Relaxed structures: Sr2ScBiO6

In Sr2ScBiO6, one Sr atom in 8 was replaced by Ba or Lu. All runs used one cell of 40 atoms, in which the atoms and the lattice relaxed.

Sr2ScBiO6 (R-3), relaxed in r2SCAN:
{"group": "R-3", "cell": {"a": 5.833, "c": 14.089}, "sites": [["Bi", "3a", 0, 0, 0], ["O", "18f", 0.0012, 0.4334, 0.7504], ["Sc", "3b", 0, 0, 0.5], ["Sr", "6c", 0, 0, 0.2496]]}

Ba substituting for Sr in Sr2ScBiO6 (R-3), 1 in 8, relaxed in r2SCAN:
{"group": "R3", "cell": {"a": 11.693, "c": 14.146}, "sites": [["Ba", "3a", 0, 0, 0.2502], ["Bi", "3a", 0, 0, 0.9991], ["Bi", "9b", 0.1673, 0.335, 0.3338], ["O", "9b", 0, 0.7741, 0.25], ["O", "9b", 0.0003, 0.2164, 0.75], ["O", "9b", 0.0015, 0.2822, 0.249], ["O", "9b", 0.0506, 0.8853, 0.9154], ["O", "9b", 0.0517, 0.1694, 0.4187], ["O", "9b", 0.0519, 0.668, 0.4178], ["O", "9b", 0.1657, 0.1156, 0.5839], ["O", "9b", 0.1682, 0.0521, 0.0814], ["Sc", "3a", 0, 0, 0.5013], ["Sc", "9b", 0.0018, 0.501, 0.4996], ["Sr", "3a", 0, 0, 0.75], ["Sr", "9b", 0.0004, 0.5008, 0.7505], ["Sr", "9b", 0.1656, 0.8319, 0.5829]]}

Ba substituting for Sr in Sr2ScBiO6 (R-3), 1 in 8, relaxed in PBEsol:
{"group": "R3", "cell": {"a": 11.66, "c": 14.078}, "sites": [["Ba", "3a", 0, 0, 0.2501], ["Bi", "3a", 0, 0, 0.9992], ["Bi", "9b", 0.1672, 0.3349, 0.3338], ["O", "9b", 0.0005, 0.2837, 0.2489], ["O", "9b", 0.0006, 0.2145, 0.7507], ["O", "9b", 0.0484, 0.8827, 0.915], ["O", "9b", 0.0493, 0.667, 0.4178], ["O", "9b", 0.0498, 0.1687, 0.4191], ["O", "9b", 0.1095, 0.6669, 0.9159], ["O", "9b", 0.1652, 0.1172, 0.5834], ["O", "9b", 0.1686, 0.0498, 0.082], ["Sc", "3a", 0, 0, 0.5013], ["Sc", "9b", 0.0017, 0.501, 0.4996], ["Sr", "3a", 0, 0, 0.7504], ["Sr", "9b", 0.0001, 0.5007, 0.7505], ["Sr", "9b", 0.1656, 0.832, 0.583]]}

Lu substituting for Sr in Sr2ScBiO6 (R-3), 1 in 8, relaxed in r2SCAN:
{"group": "R3", "cell": {"a": 11.637, "c": 14.258}, "sites": [["Bi", "3a", 0, 0, 0.9887], ["Bi", "9b", 0.0049, 0.5008, 0.0007], ["Lu", "3a", 0, 0, 0.2081], ["O", "9b", 0.0055, 0.7148, 0.7415], ["O", "9b", 0.0083, 0.8132, 0.2463], ["O", "9b", 0.043, 0.8608, 0.9172], ["O", "9b", 0.052, 0.3745, 0.9276], ["O", "9b", 0.0566, 0.1741, 0.4278], ["O", "9b", 0.1185, 0.4489, 0.4212], ["O", "9b", 0.1562, 0.0381, 0.0963], ["O", "9b", 0.1692, 0.1106, 0.5853], ["Sc", "3a", 0, 0, 0.4979], ["Sc", "9b", 0.1675, 0.3351, 0.8323], ["Sr", "3a", 0, 0, 0.7408], ["Sr", "9b", 0.011, 0.5035, 0.248], ["Sr", "9b", 0.1662, 0.335, 0.0772]]}

Lu substituting for Sr in Sr2ScBiO6 (R-3), 1 in 8, relaxed in PBEsol:
{"group": "R3", "cell": {"a": 11.601, "c": 14.212}, "sites": [["Bi", "3a", 0, 0, 0.9883], ["Bi", "9b", 0.0049, 0.5004, 0.0004], ["Lu", "3a", 0, 0, 0.2081], ["O", "9b", 0.0049, 0.7136, 0.7431], ["O", "9b", 0.0072, 0.8137, 0.2466], ["O", "9b", 0.043, 0.8584, 0.9191], ["O", "9b", 0.0507, 0.372, 0.9276], ["O", "9b", 0.0535, 0.174, 0.4285], ["O", "9b", 0.1201, 0.4511, 0.4218], ["O", "9b", 0.1561, 0.0377, 0.0969], ["O", "9b", 0.1674, 0.1113, 0.5858], ["Sc", "3a", 0, 0, 0.4972], ["Sc", "9b", 0.1673, 0.8324, 0.8319], ["Sr", "3a", 0, 0, 0.7372], ["Sr", "9b", 0.0109, 0.5039, 0.2463], ["Sr", "9b", 0.1656, 0.3334, 0.0751]]}
